Relaxed structures: GaN

Shear strain was applied to GaN between [110] and [001]. The strain is the decrease of the right angle between them, in hundredths of a radian. Only the atoms relaxed in the strained cells.

GaN (F-43m), +1.5% shear strain between [110] and [001], relaxed in r2SCAN (our DFT code):
{"group": "Cm", "cell": {"a": 5.47, "b": 3.18, "c": 3.181, "beta": 124.69}, "sites": [["Ga", "2a", 0.5, 0.5, 0.0015], ["N", "2a", 0.25, 0, 0.7485]]}

GaN (F-43m), +1.5% shear strain between [110] and [001], relaxed in PBEsol (VASP):
{"group": "Cm", "cell": {"a": 5.468, "b": 3.179, "c": 3.18, "beta": 124.69}, "sites": [["Ga", "2a", 0.5, 0.5, 0.0016], ["N", "2a", 0.25, 0, 0.7484]]}

GaN (F-43m), +1.5% shear strain between [110] and [001], relaxed in PBEsol+D3(BJ) (our DFT code):
{"group": "Cm", "cell": {"a": 5.439, "b": 3.163, "c": 3.163, "beta": 124.69}, "sites": [["Ga", "2a", 0.5, 0.5, 0.0017], ["N", "2a", 0.25, 0, 0.7483]]}

GaN (F-43m), +3% shear strain between [110] and [001], relaxed in r2SCAN (our DFT code):
{"group": "Cm", "cell": {"a": 5.431, "b": 3.18, "c": 3.181, "beta": 124.11}, "sites": [["Ga", "2a", 0.4999, 0.5, 0.003], ["N", "2a", 0.2501, 0, 0.747]]}

GaN (F-43m), +3% shear strain between [110] and [001], relaxed in PBEsol (VASP):
{"group": "Cm", "cell": {"a": 5.429, "b": 3.179, "c": 3.18, "beta": 124.11}, "sites": [["Ga", "2a", 0.4999, 0.5, 0.0031], ["N", "2a", 0.2501, 0, 0.7469]]}

GaN (F-43m), +3% shear strain between [110] and [001], relaxed in PBEsol+D3(BJ) (our DFT code):
{"group": "Cm", "cell": {"a": 5.401, "b": 3.163, "c": 3.163, "beta": 124.11}, "sites": [["Ga", "2a", 0.4999, 0.5, 0.0033], ["N", "2a", 0.2501, 0, 0.7467]]}

GaN (F-43m), +4.5% shear strain between [110] and [001], relaxed in r2SCAN (our DFT code):
{"group": "Cm", "cell": {"a": 5.392, "b": 3.18, "c": 3.181, "beta": 123.54}, "sites": [["Ga", "2a", 0.4998, 0.5, 0.0044], ["N", "2a", 0.2502, 0, 0.7456]]}

GaN (F-43m), +4.5% shear strain between [110] and [001], relaxed in PBEsol (VASP):
{"group": "Cm", "cell": {"a": 5.39, "b": 3.179, "c": 3.18, "beta": 123.54}, "sites": [["Ga", "2a", 0.4998, 0.5, 0.0046], ["N", "2a", 0.2502, 0, 0.7454]]}

GaN (F-43m), +4.5% shear strain between [110] and [001], relaxed in PBEsol+D3(BJ) (our DFT code):
{"group": "Cm", "cell": {"a": 5.362, "b": 3.163, "c": 3.164, "beta": 123.54}, "sites": [["Ga", "2a", 0.4998, 0.5, 0.0049], ["N", "2a", 0.2502, 0, 0.7451]]}
